Relaxed structures from a DFT study of interstitial B in CaF2 (Fm-3m)

They can include metastable forms and reference structures, such as a clean host or a free molecule. Learned potentials proposed many of the starting structures, and made any amorphous part.

A periodic cell (BCa20F40, charge +3), relaxed in r2SCAN:
61
Lattice="-2.7192 5.4383 8.1575 8.1575 5.4383 2.7192 -8.1575 5.4383 -2.7192" pbc="T T T"
B -6.18 6.385 -1.915
F -4.817 6.485 -1.605
F -6.726 5.217 -1.38
F -4.185 4.037 -1.272
Ca -2.659 2.668 -0.004
Ca -2.696 8.171 0.126
Ca -5.26 5.16 0.428
F 1.555 4.579 1.096
F -6.794 6.698 1.189
F 1.389 2.081 1.345
F -4.016 6.743 1.297
F -4.067 9.522 1.34
F -1.275 4.041 1.38
F 4.155 3.988 1.393
F -1.259 9.406 1.405
F -3.889 3.929 1.53
F -1.343 6.729 1.481
F 1.443 7.311 1.508
Ca -5.461 8.146 2.615
Ca 2.755 5.524 2.722
Ca -2.743 10.868 2.706
Ca -2.655 5.386 2.835
Ca -0.166 2.753 2.867
Ca -0.109 8.007 2.926
F 1.343 4.038 3.99
F -4.092 6.809 3.964
F 1.337 9.365 4.046
F -4.177 9.525 3.99
F -1.422 9.52 4.03
F 6.904 6.72 4.052
F 4.136 6.787 4.059
F -6.822 9.491 4.078
F -4.1 12.159 4.116
F -1.432 12.233 4.086
F -1.381 4.067 4.235
F 1.361 6.693 4.178
F -9.606 9.461 4.235
F -1.399 6.755 4.42
Ca -2.881 8.268 5.303
Ca -0.058 10.895 5.333
Ca -5.475 10.802 5.375
Ca 0.067 5.343 5.478
Ca 2.775 8.056 5.48
Ca -2.792 13.515 5.472
F -1.431 9.412 6.639
F 1.47 9.678 6.601
F -3.955 6.793 6.695
F 1.338 12.245 6.661
F -4.16 9.512 6.767
F 4.102 9.477 6.833
F -4.364 12.19 6.845
F -1.426 12.16 6.813
F 1.327 6.914 6.88
F -1.014 6.462 7.585
Ca 0.138 8.68 7.974
Ca 2.76 10.916 8.047
Ca -2.84 10.899 8.109
Ca 0.075 13.481 8.078
F 3.939 9.4 9.436
F 1.463 12.184 9.455
Ca 5.069 10.682 10.721

A periodic cell (BCa20F40, charge +1), relaxed in r2SCAN:
61
Lattice="-2.7192 5.4383 8.1575 8.1575 5.4383 2.7192 -8.1575 5.4383 -2.7192" pbc="T T T"
F -4.125 4.091 -1.362
F -4.251 6.813 -1.362
Ca -2.736 2.797 -0.074
Ca -0.002 5.34 0.028
Ca -5.418 5.398 0.042
Ca -2.771 8.1 -0.004
B 0.012 2.204 0.518
F -1.059 1.491 1.207
F 1.091 1.524 1.227
F -4.065 4.085 1.343
F 1.363 6.809 1.349
F -6.788 6.858 1.275
F -1.381 9.568 1.312
F 1.348 9.591 1.326
F -4.098 6.781 1.387
F -1.363 6.814 1.371
F -4.066 9.496 1.364
F -1.401 4.101 1.531
F 1.43 4.119 1.526
Ca 2.803 5.496 2.739
Ca 0.001 8.15 2.721
Ca -2.728 5.496 2.777
Ca -5.399 8.161 2.772
Ca -2.756 10.783 2.773
Ca 0.017 2.989 3.041
F -9.476 9.347 4.012
F -1.357 12.27 3.953
F -4.07 6.809 4.132
F -1.321 6.84 4.131
F 1.434 6.832 4.067
F 4.277 6.805 4.073
F -6.8 9.517 4.116
F -4.071 9.49 4.119
F -1.357 9.517 4.069
F 1.366 9.53 4.052
F -4.096 12.183 4.054
F -1.398 4.178 4.216
F 1.452 4.179 4.21
Ca 2.766 8.165 5.414
Ca -5.479 10.881 5.437
Ca 0.005 10.883 5.386
Ca -2.758 13.485 5.404
Ca 0.064 5.493 5.479
Ca -2.712 8.127 5.565
F -1.285 9.544 6.746
F 1.389 9.536 6.734
F 1.353 12.228 6.744
F -4.117 6.612 6.806
F -1.316 6.629 6.847
F 1.385 6.858 6.805
F -4.144 9.545 6.759
F 4.098 9.492 6.77
F -4.136 12.174 6.82
F -1.392 12.162 6.759
Ca -2.736 15.956 7.921
Ca 0.046 8.262 8.09
Ca 2.702 10.848 8.105
Ca 0.008 13.543 8.137
F 4.012 9.35 9.419
F 1.372 9.535 9.501
F 1.383 12.259 9.492

A periodic cell (BCa20F40, charge -1, atomic moments summing to 1 μB), relaxed in r2SCAN:
61
Lattice="-2.7192 5.4383 8.1575 8.1575 5.4383 2.7192 -8.1575 5.4383 -2.7192" pbc="T T T"
Ca -8.152 5.436 -2.716
B -6.736 6.858 -1.295
F -5.878 7.697 -0.444
Ca -2.723 2.681 -0.019
Ca -5.398 5.33 0.035
Ca -2.758 8.133 -0.034
F 1.304 4.243 1.289
F -1.389 6.788 1.313
F 1.338 6.801 1.337
F -4.108 9.478 1.332
F -1.392 9.497 1.332
F -4.06 3.997 1.379
F -1.403 4.088 1.35
F -4.076 6.734 1.372
F 4.064 6.774 1.378
F 1.357 9.377 1.354
F -6.877 6.761 1.557
Ca -2.738 5.431 2.708
Ca 2.675 5.395 2.687
Ca -5.472 8.127 2.681
Ca -0.024 8.144 2.684
Ca -2.75 10.846 2.69
Ca -0.102 2.759 2.763
F -1.387 6.793 4
F 1.315 6.78 4.049
F -4.092 9.482 4.041
F -1.426 4.104 4.105
F 1.303 4.092 4.092
F 3.997 6.745 4.066
F -4.095 6.782 4.061
F 6.624 6.788 4.081
F -9.528 9.497 4.068
F -6.807 9.502 4.059
F -1.381 9.507 4.051
F 1.35 9.467 4.075
F -4.098 12.214 4.057
F -1.428 12.231 4.082
Ca -0.02 5.435 5.431
Ca -2.735 8.142 5.407
Ca 2.707 8.117 5.415
Ca -5.43 10.834 5.397
Ca -0.039 10.855 5.427
Ca -2.745 13.588 5.441
F -1.372 6.798 6.623
F 1.363 6.788 6.747
F -1.378 9.511 6.749
F 1.383 9.537 6.736
F -6.594 12.183 6.723
F -4.091 6.782 6.775
F -6.781 9.47 6.791
F -4.088 9.493 6.771
F 4.057 9.496 6.785
F -4.026 12.221 6.761
F -1.348 12.23 6.78
F 1.363 12.229 6.865
Ca 0.044 8.202 8.065
Ca -2.745 10.879 8.122
Ca 2.721 10.874 8.149
Ca -0.009 13.578 8.151
F 1.374 9.535 9.464
F 4.058 9.494 9.499

A periodic cell (BCa20F40, charge -3), relaxed in r2SCAN:
61
Lattice="-2.7192 5.4383 8.1575 8.1575 5.4383 2.7192 -8.1575 5.4383 -2.7192" pbc="T T T"
Ca -8.1 5.484 -2.668
B -6.843 6.754 -1.403
F -5.822 7.749 -0.384
Ca -2.725 2.716 -0.02
Ca -5.494 5.434 -0.048
Ca -2.753 8.161 -0.024
F -1.417 4.127 1.322
F 1.319 4.302 1.324
F -1.368 6.795 1.277
F 1.344 6.775 1.337
F -1.425 9.487 1.345
F -4.085 4.004 1.377
F -4.025 6.768 1.396
F 4.057 6.786 1.402
F 1.357 9.247 1.355
F -4.086 9.506 1.368
F -6.818 6.748 1.654
Ca -0.001 2.674 2.666
Ca -2.737 5.408 2.681
Ca 2.673 5.381 2.7
Ca -5.449 8.126 2.666
Ca -0.031 8.159 2.679
Ca -2.722 10.865 2.712
F -1.42 6.794 3.928
F 1.278 6.778 4.045
F -9.514 9.463 4.032
F -6.781 9.476 4.049
F -1.42 4.097 4.075
F 1.333 4.102 4.125
F 3.922 6.739 4.091
F -4.099 6.773 4.064
F 6.462 6.841 4.116
F 1.326 9.443 4.1
F -4.098 9.495 4.051
F -1.41 9.482 4.072
F -4.092 12.23 4.06
F -1.422 12.216 4.126
Ca -0.019 5.408 5.431
Ca -2.75 8.134 5.433
Ca 2.681 8.137 5.415
Ca -0.023 10.836 5.418
Ca -5.468 10.858 5.398
Ca -2.715 13.595 5.432
F -1.344 6.814 6.466
F 1.393 6.771 6.723
F -4.108 9.516 6.743
F -1.387 9.535 6.732
F -6.498 12.227 6.749
F -3.969 12.207 6.739
F -4.133 6.786 6.751
F -6.76 9.473 6.779
F 1.38 9.532 6.76
F 4.059 9.498 6.785
F -1.319 12.224 6.79
F 1.379 12.232 6.912
Ca -2.726 10.852 8.122
Ca -0.046 8.108 8.161
Ca 2.712 10.855 8.165
Ca -0.003 13.597 8.16
F 4.072 9.479 9.486
F 1.396 9.569 9.5

A periodic cell (BCa20F40, charge -2, atomic moments summing to 0.5 μB), relaxed in r2SCAN:
61
Lattice="-2.7192 5.4383 8.1575 8.1575 5.4383 2.7192 -8.1575 5.4383 -2.7192" pbc="T T T"
Ca -8.12 5.457 -2.684
B -6.771 6.762 -1.322
F -5.876 7.703 -0.435
Ca -2.75 2.712 -0.029
Ca -5.452 5.373 0.002
Ca -2.743 8.153 -0.02
F -1.402 4.091 1.332
F 1.298 4.238 1.293
F -1.376 6.788 1.291
F 1.338 6.782 1.337
F -4.095 9.493 1.345
F -1.406 9.494 1.342
F -4.08 4.007 1.376
F -4.056 6.751 1.378
F 4.053 6.782 1.397
F 1.36 9.314 1.35
F -6.852 6.78 1.646
Ca -0.048 2.688 2.749
Ca -2.733 5.417 2.685
Ca 2.664 5.383 2.689
Ca -5.448 8.139 2.685
Ca -0.027 8.155 2.68
Ca -2.736 10.862 2.696
F -1.404 6.794 3.953
F 1.292 6.783 4.044
F -4.094 9.502 4.043
F -1.426 4.101 4.092
F 1.322 4.099 4.107
F 3.951 6.743 4.077
F -4.092 6.776 4.06
F 6.526 6.826 4.07
F -9.518 9.478 4.051
F -6.796 9.494 4.053
F -1.395 9.497 4.061
F 1.335 9.458 4.09
F -4.097 12.231 4.056
F -1.433 12.218 4.108
Ca -0.023 5.424 5.425
Ca -2.752 8.149 5.399
Ca 2.692 8.13 5.412
Ca -5.445 10.848 5.394
Ca -0.033 10.836 5.432
Ca -2.727 13.594 5.438
F -1.388 6.807 6.522
F 1.377 6.778 6.729
F -1.386 9.505 6.749
F 1.391 9.535 6.75
F -6.52 12.232 6.731
F -3.986 12.215 6.747
F -4.109 6.799 6.772
F -6.777 9.488 6.778
F -4.097 9.504 6.761
F 4.06 9.501 6.784
F -1.324 12.225 6.786
F 1.383 12.233 6.904
Ca 0.028 8.136 8.12
Ca -2.732 10.868 8.119
Ca 2.72 10.869 8.164
Ca -0.001 13.587 8.154
F 4.066 9.488 9.492
F 1.385 9.556 9.489

A periodic cell (BCa20F40, atomic moments summing to 0.6 μB), relaxed in r2SCAN:
61
Lattice="-2.7192 5.4383 8.1575 8.1575 5.4383 2.7192 -8.1575 5.4383 -2.7192" pbc="T T T"
F -5.588 7.905 -0.172
Ca -2.731 2.691 -0.022
Ca -5.43 5.447 -0.015
Ca -2.802 8.128 -0.047
Ca 0.033 0.08 0.055
F 1.225 3.691 1.231
F -4.073 4.054 1.312
F 1.346 6.638 1.33
F -1.38 6.789 1.31
F -4.102 9.491 1.345
F -1.374 9.507 1.332
F -1.403 4.078 1.404
F -4.062 6.72 1.386
F 4.066 6.781 1.373
F 1.363 9.529 1.351
F -6.968 6.74 1.483
B 1.554 2.169 1.563
Ca -5.509 8.106 2.633
Ca -2.752 5.442 2.721
Ca 2.708 5.351 2.696
Ca -0.01 8.133 2.667
Ca -2.765 10.808 2.707
Ca -0.349 2.687 2.947
F 1.215 4.09 4.031
F 4.055 6.732 4.032
F -1.367 6.788 4.025
F 1.354 6.777 3.992
F -4.094 9.442 4.03
F -6.828 9.466 4.031
F 1.357 9.494 4.007
F -4.1 6.793 4.065
F 6.7 6.782 4.128
F -9.55 9.517 4.122
F -1.368 9.474 4.052
F -4.11 12.214 4.052
F -1.518 4.12 4.201
F -1.533 12.151 4.19
Ca 2.762 8.132 5.328
Ca -0.03 5.415 5.406
Ca -2.72 8.127 5.409
Ca -5.411 10.784 5.364
Ca -0.052 10.836 5.451
Ca -2.821 13.59 5.521
F 1.446 6.707 6.617
F 1.462 9.561 6.635
F -6.657 12.168 6.609
F -1.324 6.789 6.712
F -4.058 6.788 6.807
F -6.807 9.49 6.775
F -4.078 9.469 6.778
F -1.345 9.492 6.779
F 4.052 9.489 6.781
F -4.082 12.178 6.798
F -1.391 12.223 6.824
F 1.335 12.224 6.833
Ca 0.243 8.127 7.831
Ca -2.768 10.825 8.128
Ca 2.73 10.898 8.137
Ca -0.02 13.566 8.153
F 1.328 9.547 9.364
F 4.025 9.524 9.542

A periodic cell (BCa20F40, charge +2, atomic moments summing to 0.6 μB), relaxed in r2SCAN:
61
Lattice="-2.7192 5.4383 8.1575 8.1575 5.4383 2.7192 -8.1575 5.4383 -2.7192" pbc="T T T"
F -4.133 4.105 -1.367
F -4.15 6.828 -1.37
F -6.686 7.113 -1.272
Ca -2.751 2.785 -0.087
Ca -5.432 5.398 0.042
Ca 0.014 5.418 0.02
Ca -2.8 8.047 0.035
B 0.493 1.964 0.45
F -0.688 1.368 0.994
F -4.077 4.062 1.327
F -6.839 6.835 1.312
F 1.344 6.891 1.342
F 1.28 9.647 1.317
F -1.376 3.994 1.415
F 1.443 4.221 1.437
F 4.162 4.193 1.42
F -4.122 6.748 1.381
F -1.363 6.767 1.439
F -4.119 9.481 1.371
F -1.479 9.474 1.377
Ca -2.734 5.433 2.738
Ca 2.796 5.528 2.742
Ca -5.454 8.145 2.734
Ca -0.011 8.139 2.772
Ca -2.831 10.763 2.785
Ca 0.019 2.954 2.931
F -1.404 12.263 3.848
F -9.522 9.465 3.982
F -1.376 4.155 4.144
F 1.415 4.159 4.147
F -4.056 6.817 4.064
F 1.431 6.816 4.082
F 4.324 6.798 4.069
F -6.818 9.538 4.101
F -4.145 9.499 4.121
F -1.401 9.526 4.079
F 1.343 9.518 4.052
F -4.181 12.183 4.055
F -1.325 6.834 4.314
Ca -2.761 13.477 5.334
Ca 0.08 5.431 5.445
Ca -2.79 8.209 5.423
Ca 2.747 8.176 5.405
Ca -0.011 10.89 5.378
Ca -5.499 10.885 5.462
F 4.106 9.496 6.749
F 1.435 9.6 6.717
F -1.39 12.193 6.718
F -4.083 6.661 6.771
F 1.211 6.881 6.806
F -1.29 9.436 6.775
F -4.082 9.499 6.805
F -4.103 12.152 6.837
F 1.329 12.253 6.759
F -1.682 6.773 7.44
Ca -2.948 15.751 7.944
Ca 2.722 10.918 8.078
Ca -0.007 13.585 8.126
Ca 0.246 8.428 8.175
F 3.92 9.261 9.333
F 1.368 12.291 9.477

A periodic cell (BCa20F40, charge +3), relaxed in r2SCAN:
61
Lattice="-2.7192 5.4383 8.1575 8.1575 5.4383 2.7192 -8.1575 5.4383 -2.7192" pbc="T T T"
F -4.164 4.058 -1.352
F -6.778 6.744 -1.327
F -4.076 6.748 -1.14
Ca -2.501 8.104 -0.162
Ca -2.72 2.756 -0.046
Ca -5.568 5.303 -0.023
Ca -0.05 5.362 -0.012
Ca 0.002 10.829 0.016
F -3.725 9.998 0.976
F -1.357 4.007 1.337
F 1.184 6.818 1.328
F 4.077 4.017 1.387
F -4.121 4.359 1.432
F -6.783 6.692 1.444
F -1.548 6.714 1.378
F -1.383 9.473 1.406
F 1.259 9.456 1.398
F 1.366 4.104 1.51
F -4.202 7.818 1.484
F -5.867 9.378 1.478
B -4.496 9.168 1.742
Ca 2.685 5.683 2.503
Ca 0.038 2.635 2.642
Ca -2.522 11.089 2.73
Ca -2.579 5.274 2.845
Ca -0.119 8.094 2.765
F -4.256 9.409 3.111
Ca -5.876 7.626 3.184
F 6.851 6.819 4.021
F -1.032 4.028 4.1
F 1.345 6.614 4.094
F -4.117 6.694 4.087
F 4.089 6.959 4.082
F -6.799 9.395 4.107
F 1.246 9.389 4.108
F -9.502 9.477 4.082
F -1.615 9.48 4.129
F -4.057 12.044 4.097
F -1.229 12.238 4.105
F -1.374 6.731 4.162
Ca -2.638 13.509 5.442
Ca 2.712 8.12 5.471
Ca -0.132 10.659 5.508
Ca -5.544 10.905 5.53
Ca -0.013 5.473 5.575
Ca -2.68 7.992 5.558
F -4.129 9.448 6.568
F -4.102 6.714 6.812
F 1.385 9.395 6.822
F 4.181 9.389 6.826
F -4.048 12.149 6.753
F -1.423 12.147 6.801
F -1.344 6.737 6.888
F 1.361 6.753 6.883
F -1.412 9.388 6.915
F 1.057 11.878 7.087
Ca 0.009 8.116 8.244
Ca 2.742 10.706 8.242
Ca -0.149 13.575 8.222
F 4.181 9.456 9.494
F 1.397 12.299 9.494

A periodic cell (BCa20F40, charge +2, atomic moments summing to 0.6 μB), relaxed in r2SCAN:
61
Lattice="-2.7192 5.4383 8.1575 8.1575 5.4383 2.7192 -8.1575 5.4383 -2.7192" pbc="T T T"
F -6.792 6.768 -1.355
F -4.029 4.083 -1.306
Ca -5.44 5.453 -0.006
Ca -2.788 8.244 0.032
Ca -2.718 2.715 0.089
Ca 0.012 5.137 0.245
F -1.406 6.729 1.204
F 1.39 9.526 1.242
F -4.105 4.103 1.319
F -4.144 6.864 1.328
F -1.394 9.51 1.344
F 4.055 4.074 1.358
F -6.837 6.742 1.403
F 1.409 6.68 1.443
F -4.097 9.513 1.421
F 1.399 3.944 1.48
F -1.404 3.986 1.511
F 4.131 6.755 1.479
Ca -2.789 5.562 2.641
Ca -0.021 8.148 2.634
Ca -5.505 8.138 2.746
Ca 0.012 2.649 2.813
Ca 2.741 5.387 2.796
Ca 8.056 5.488 2.78
Ca -2.77 10.846 2.766
F 1.33 6.805 4.029
F -1.393 6.863 4.001
F 1.303 9.51 3.981
F 1.332 4.056 4.133
F -1.395 4.21 4.088
F -4.125 6.834 4.103
F 4.066 6.807 4.146
F -7.038 9.51 4.112
F -4.17 9.501 4.109
F -1.405 9.529 4.085
F -4.236 12.231 4.076
F 6.782 6.768 4.195
F -1.45 12.282 4.246
Ca 0.02 5.524 5.335
Ca 2.597 8.178 5.336
Ca -2.753 8.15 5.441
Ca -5.547 10.799 5.357
Ca 0 10.782 5.411
F 3.863 9.7 6.571
F -1.413 6.569 6.77
F 1.304 6.792 6.76
F 1.292 9.494 6.795
F -4.104 9.681 6.85
F -6.619 12.233 6.779
F 1.268 12.241 6.836
F -3.467 12.553 6.767
F -1.726 14.227 6.794
F -4.097 6.871 6.85
F -1.397 9.417 6.856
F -1.314 12.048 7.078
B -2.286 13.055 7.386
Ca 5.178 8.387 7.608
Ca 0.013 8.097 8.173
Ca 2.647 10.921 8.154
Ca 0.18 13.548 8.393
F 4.049 9.562 9.384

A periodic cell (BCa20F40, atomic moments summing to 0.6 μB), relaxed in r2SCAN:
61
Lattice="-2.7192 5.4383 8.1575 8.1575 5.4383 2.7192 -8.1575 5.4383 -2.7192" pbc="T T T"
F -6.778 6.846 -1.343
Ca -2.727 2.819 -0.034
Ca -5.452 5.442 -0.02
Ca -0.02 5.47 0.007
Ca -2.717 8.133 0.068
F -1.258 1.554 1.289
F -6.934 6.699 1.303
F -4.229 6.859 1.317
F -1.397 9.684 1.328
F -4.069 4.15 1.373
F -1.385 4.174 1.357
F 1.377 4.151 1.369
F -1.358 6.831 1.369
F 1.313 6.839 1.423
F 4.039 6.827 1.415
F 1.301 9.552 1.396
F 4.048 4.086 1.587
F -4.219 9.717 1.795
Ca 0.014 2.842 2.706
Ca -2.49 11.226 2.731
Ca 2.678 5.52 2.788
Ca -2.781 5.552 2.754
Ca -5.759 7.929 2.76
Ca -0.089 8.227 2.767
F -2.898 8.326 2.956
B -3.882 9.335 3.289
F 1.344 4.066 4.095
F -1.389 4.17 4.075
F 1.354 6.826 4.116
F 4.135 6.897 4.078
F -6.898 9.463 4.097
F 1.392 9.511 4.131
F -9.552 9.556 4.111
F -1.239 9.685 4.127
F -4.037 12.323 4.093
F -4.262 6.663 4.157
F -1.319 6.797 4.161
F -1.295 12.43 4.169
Ca -5.391 10.845 5.333
Ca -2.722 8.158 5.415
Ca -0.001 5.452 5.473
Ca 2.728 8.196 5.465
Ca -0.031 10.858 5.528
Ca -2.738 13.667 5.485
F -4.072 9.542 6.733
F -4.09 6.829 6.808
F -1.353 6.831 6.822
F 1.376 6.794 6.799
F -6.815 9.547 6.777
F -1.387 9.504 6.837
F 4.061 9.527 6.832
F -6.763 12.241 6.78
F -4.103 12.254 6.812
F -1.412 12.264 6.842
F 1.35 9.503 6.897
F 1.213 12.157 6.934
Ca -2.713 5.497 8.154
Ca 0.011 8.153 8.205
Ca -0.076 13.623 8.228
Ca 2.669 10.844 8.276
F 4.05 9.52 9.566

A periodic cell (BCa20F40, charge -3), relaxed in r2SCAN:
61
Lattice="-2.7192 5.4383 8.1575 8.1575 5.4383 2.7192 -8.1575 5.4383 -2.7192" pbc="T T T"
F -4.117 4.109 -1.314
F -6.868 6.798 -1.337
Ca -5.341 5.605 0.03
Ca -2.577 8.043 0.029
Ca -0.093 10.875 0.047
Ca -2.807 2.776 0.109
Ca -0.063 5.433 0.078
F -3.114 5.862 0.415
F 1.181 4.062 1.403
F -6.824 6.732 1.448
F 1.385 6.817 1.397
F 4.085 6.934 1.396
B -4.205 9.111 1.377
F -1.095 9.484 1.433
F 1.45 9.598 1.401
F -1.422 4.039 1.487
F -4.253 4.081 1.522
F -1.15 6.794 1.51
Ca -2.783 5.548 2.657
Ca -2.869 10.727 2.656
Ca -0.05 2.687 2.781
Ca 2.719 5.355 2.798
Ca 0.036 8.181 2.805
Ca -5.6 8.264 2.85
F 4.994 4.805 3.064
F -1.578 4.155 4.11
F -4.194 6.75 4.101
F 1.272 6.767 4.13
F 6.756 6.812 4.124
F 3.997 6.935 4.138
F -9.599 9.51 4.12
F 1.319 9.549 4.079
F -4.153 12.234 4.112
F -1.398 12.25 4.13
F 0.946 4.019 4.238
F -1.427 6.833 4.16
F -1.401 9.527 4.154
F -6.942 9.602 4.215
F -4.198 9.542 4.396
Ca -2.819 8.168 5.442
Ca -2.771 13.595 5.409
Ca -0.121 5.458 5.494
Ca 2.636 8.127 5.486
Ca -5.509 10.918 5.54
Ca -0.059 10.885 5.465
F -6.839 12.401 6.608
F 1.262 9.486 6.689
F -4.119 6.805 6.828
F -1.471 6.814 6.839
F 1.236 6.807 6.792
F -1.453 9.542 6.815
F -3.99 12.182 6.75
F -1.401 12.254 6.842
F -4.101 9.472 6.95
F 3.952 9.511 6.854
F 1.244 12.22 6.888
Ca -0.126 8.203 8.168
Ca 2.645 10.896 8.229
Ca -0.048 13.609 8.237
F 1.003 9.788 9.138
F 4.079 9.49 9.468

A periodic cell (BCa20F40, charge -3), relaxed in r2SCAN:
61
Lattice="-2.7192 5.4383 8.1575 8.1575 5.4383 2.7192 -8.1575 5.4383 -2.7192" pbc="T T T"
F -6.689 6.704 -1.429
F -4.018 6.715 -1.333
Ca -5.451 5.428 -0.045
Ca -2.701 8.141 0.054
Ca -2.539 2.891 0.162
F -4.083 4.313 1.313
F 1.228 3.826 1.352
F 4.092 3.803 1.395
F -1.227 4.312 1.371
F -6.816 6.784 1.355
F -4.134 6.841 1.352
F -1.459 6.864 1.427
F -4.122 9.45 1.404
F 1.36 9.458 1.361
F -1.337 9.552 1.369
F 1.087 6.781 1.466
Ca -2.772 11.096 2.438
Ca 2.534 5.243 2.558
B 4.093 6.749 2.74
Ca -5.432 8.157 2.733
Ca -0.141 2.69 2.787
Ca -2.747 5.405 2.778
Ca -0.035 8.187 2.796
F -4.06 6.831 4.044
F 7.083 6.799 3.984
F 1.306 4.016 4.101
F -1.378 6.777 4.104
F -9.505 9.497 4.095
F -6.793 9.488 4.097
F -4.081 9.524 4.066
F -1.356 9.521 4.088
F 1.367 9.536 4.071
F -4.181 12.146 4.061
F -1.325 4.13 4.169
F 1.268 6.758 4.169
F -1.311 12.129 4.155
Ca 2.907 8.124 5.215
F 5.405 8.081 5.297
Ca -2.767 13.583 5.308
Ca -2.732 8.171 5.371
Ca -5.439 10.85 5.436
Ca 0.02 5.41 5.52
Ca 0.058 10.871 5.566
F -3.985 6.825 6.713
F 1.43 9.398 6.699
F -1.382 9.457 6.728
F -1.39 12.332 6.739
F 1.35 6.747 6.843
F -1.341 6.801 6.771
F -6.734 9.536 6.759
F -4.011 9.562 6.79
F -4.043 12.234 6.792
F 1.468 12.298 6.812
F 4.003 9.616 6.902
Ca -2.688 5.394 8.086
Ca 0.025 8.168 8.098
Ca -2.581 10.895 8.097
F 0.056 10.946 8.326
Ca 2.531 10.889 8.396
Ca 0.062 13.367 8.425
F 4.08 9.48 9.536

A periodic cell (BCa20F40, charge -3, atomic moments summing to 1 μB), relaxed in r2SCAN:
61
Lattice="-2.7192 5.4383 8.1575 8.1575 5.4383 2.7192 -8.1575 5.4383 -2.7192" pbc="T T T"
F -6.655 6.644 -1.48
Ca -5.437 5.433 -0.049
Ca -2.445 2.974 0.145
Ca -2.706 8.135 0.055
F -1.089 1.369 1.24
F 1.186 3.731 1.301
F -4.057 4.3 1.297
F -6.844 6.786 1.323
F 4.08 3.83 1.417
F -1.184 4.395 1.418
F -4.148 6.826 1.354
F -4.132 9.446 1.373
F 1.366 9.416 1.358
F -1.361 9.587 1.369
F 1.102 6.762 1.492
F -1.472 6.912 1.463
Ca -2.804 11.116 2.466
Ca 2.464 5.146 2.563
Ca -5.44 8.161 2.724
Ca -0.205 2.697 2.807
Ca -2.748 5.417 2.785
B 4.065 6.793 2.792
Ca -0.039 8.185 2.794
F -4.079 6.844 4.047
F -4.066 9.558 4.032
F 1.251 3.992 4.13
F -1.38 6.774 4.112
F -9.522 9.491 4.086
F -6.797 9.459 4.125
F -1.34 9.518 4.09
F 1.393 9.541 4.06
F -4.179 12.192 4.101
F -1.347 4.152 4.197
F 1.252 6.792 4.184
F -1.343 12.098 4.165
Ca 2.932 8.127 5.226
F 5.457 8.115 5.337
Ca -2.763 13.6 5.336
Ca -2.729 8.164 5.36
Ca -10.83 10.826 5.374
Ca -5.428 10.852 5.435
Ca 0.015 5.416 5.522
Ca 0.054 10.85 5.541
F -3.996 6.808 6.715
F -1.364 9.432 6.695
F 1.447 9.378 6.692
F -3.965 9.593 6.746
F -1.364 12.349 6.728
F -1.352 6.803 6.756
F -6.732 9.548 6.775
F -6.712 12.176 6.822
F -4.023 12.234 6.831
F 1.466 12.267 6.781
F 1.356 6.723 6.851
F 3.995 9.638 6.91
Ca 0.034 8.153 8.092
Ca -2.52 10.884 8.082
F 0.013 10.91 8.288
Ca 2.516 10.88 8.358
Ca 0.088 13.335 8.422
F 4.058 9.484 9.539
